Relaxed structures: Zr3In

In Zr3In, every In atom was replaced by Ga or Bi. Each began in the structure of Zr3In, and the atoms and the lattice relaxed within its symmetry.

Zr3In (P63/mmc), relaxed in WC (Quantum ESPRESSO):
{"group": "P6_3/mmc", "cell": {"a": 6.231, "c": 5.16}, "sites": [["In", "2d", "1/3", "2/3", 0.75], ["Zr", "6h", 0.1683, 0.3365, 0.25]]}

Zr3In (P63/mmc), relaxed in TPSS (VASP):
{"group": "P6_3/mmc", "cell": {"a": 6.28, "c": 5.182}, "sites": [["In", "2d", "1/3", "2/3", 0.75], ["Zr", "6h", 0.1683, 0.3367, 0.25]]}

Zr3Ga (P63/mmc), relaxed in PBEsol (our DFT code):
{"group": "P6_3/mmc", "cell": {"a": 6.069, "c": 5.0}, "sites": [["Ga", "2d", "1/3", "2/3", 0.75], ["Zr", "6h", 0.1714, 0.3428, 0.25]]}

Zr3Ga (P63/mmc), relaxed in WC (Quantum ESPRESSO):
{"group": "P6_3/mmc", "cell": {"a": 6.073, "c": 5.009}, "sites": [["Ga", "2d", "1/3", "2/3", 0.75], ["Zr", "6h", 0.1713, 0.3426, 0.25]]}

Zr3Ga (P63/mmc), relaxed in TPSS (VASP):
{"group": "P6_3/mmc", "cell": {"a": 6.117, "c": 5.03}, "sites": [["Ga", "2d", "1/3", "2/3", 0.75], ["Zr", "6h", 0.1713, 0.3427, 0.25]]}

Zr3Ga (P63/mmc), relaxed in MS1 (VASP):
{"group": "P6_3/mmc", "cell": {"a": 6.132, "c": 5.054}, "sites": [["Ga", "2d", "1/3", "2/3", 0.75], ["Zr", "6h", 0.1712, 0.3423, 0.25]]}

Zr3Ga (P63/mmc), relaxed in HSE06 (our DFT code):
{"group": "P6_3/mmc", "cell": {"a": 6.157, "c": 5.039}, "sites": [["Ga", "2d", "1/3", "2/3", 0.75], ["Zr", "6h", 0.172, 0.3439, 0.25]]}

Zr3Bi (P63/mmc), unstable to distortion according to a learned potential, relaxed in TPSS (VASP):
{"group": "P6_3/mmc", "cell": {"a": 6.34, "c": 5.226}, "sites": [["Bi", "2d", "1/3", "2/3", 0.75], ["Zr", "6h", 0.1636, 0.3273, 0.25]]}

Zr3Bi (P63/mmc), unstable to distortion according to a learned potential, relaxed in MS1 (VASP):
{"group": "P6_3/mmc", "cell": {"a": 6.337, "c": 5.247}, "sites": [["Bi", "2d", "1/3", "2/3", 0.75], ["Zr", "6h", 0.1639, 0.3278, 0.25]]}

Zr3Bi (P63/mmc), unstable to distortion according to a learned potential, relaxed in HSE06 (our DFT code):
{"group": "P6_3/mmc", "cell": {"a": 6.32, "c": 5.253}, "sites": [["Bi", "2d", "1/3", "2/3", 0.75], ["Zr", "6h", 0.1643, 0.3286, 0.25]]}
